Relaxed structures: InGaS2

Sheets with different numbers of (0001) layers were taken from layered InGaS2, stacked as in the bulk. Each sheet stands free in vacuum, and its atoms and in-plane lattice relaxed.

A sheet of InGaS2 (P63mc), 2 layers, relaxed in PBE+D3(BJ) (GPAW):
8
Lattice="3.7261 0 0 -1.8631 3.2269 0 0 0 25.8553" pbc="T T F"
S 1.863 1.076 6.476
Ga 0 2.151 7.529
In 0 2.151 10.151
S 1.863 1.076 11.419
S 0 2.151 14.431
Ga 1.863 1.076 15.479
In 1.863 1.076 18.1
S 0 2.151 19.373

A sheet of InGaS2 (P63mc), 3 layers, relaxed in PBE+D3(BJ) (GPAW):
12
Lattice="3.7265 0 0 -1.8633 3.2273 0 0 0 33.7784" pbc="T T F"
S 1.863 1.076 6.465
Ga 0 2.152 7.517
In 0 2.152 10.139
S 1.863 1.076 11.407
S 0 2.152 14.42
Ga 1.863 1.076 15.466
In 1.863 1.076 18.087
S 0 2.152 19.355
S 1.863 1.076 22.366
Ga 0 2.152 23.413
In 0 2.152 26.035
S 1.863 1.076 27.308
